Relaxed structures: FeCoNi3

The amount of Ru in FeCoNi3 was varied, by putting it in place of one Co atom (next to 6 Co, 3 Fe and 3 Ni) in cells of 40 and 20 atoms. In each cell the atoms and the lattice relaxed.

Ru substituting for Co (next to 6 Co, 3 Fe and 3 Ni) in FeCoNi3 (P3m1), 12.5% Ru, spin-polarized, relaxed in PBEsol:
{"group": "P3m1", "cell": {"a": 4.925, "c": 20.082}, "sites": [["Co", "1a", 0, 0, 0.1493], ["Co", "3d", 0.5, 0, 0.1494], ["Co", "3d", 0.5011, 0.0021, 0.7502], ["Fe", "1a", 0, 0, 0.3498], ["Fe", "1b", "1/3", "2/3", 0.8495], ["Fe", "3d", 0.337, 0.1685, 0.8507], ["Fe", "3d", 0.5, 0, 0.3498], ["Ni", "1a", 0, 0, 0.55], ["Ni", "1a", 0, 0, 0.9499], ["Ni", "1b", "1/3", "2/3", 0.0511], ["Ni", "1b", "1/3", "2/3", 0.2489], ["Ni", "1b", "1/3", "2/3", 0.4492], ["Ni", "1b", "1/3", "2/3", 0.651], ["Ni", "3d", 0.0004, 0.5002, 0.9502], ["Ni", "3d", 0.0006, 0.5003, 0.5499], ["Ni", "3d", 0.3333, 0.1666, 0.2489], ["Ni", "3d", 0.3333, 0.1667, 0.4494], ["Ni", "3d", 0.3334, 0.1667, 0.0509], ["Ni", "3d", 0.3354, 0.1677, 0.6499], ["Ru", "1a", 0, 0, 0.7538]]}

Ru substituting for Co (next to 6 Co, 3 Fe and 3 Ni) in FeCoNi3 (P3m1), 25% Ru, spin-polarized, relaxed in PBEsol:
20
Lattice="2.4826 0 0 -1.2413 2.15 0 0 0 40.1461" pbc="T T T"
Ni 1.241 0.717 1.006
Co 0 0 2.97
Ni 1.241 0.717 4.961
Fe 0 0 6.98
Ni 1.241 0.717 8.972
Ni 0 0 10.979
Ni 1.241 0.717 12.984
Ru 0 0 15.127
Fe 1.241 0.717 17.147
Ni 0 0 19.13
Ni 1.241 0.717 21.148
Co 0 0 23.113
Ni 1.241 0.717 25.101
Fe 0 0 27.12
Ni 1.241 0.717 29.11
Ni 0 0 31.12
Ni 1.241 0.717 33.126
Co 0 0 35.088
Fe 1.241 0.717 37.141
Ni 0 0 39.136
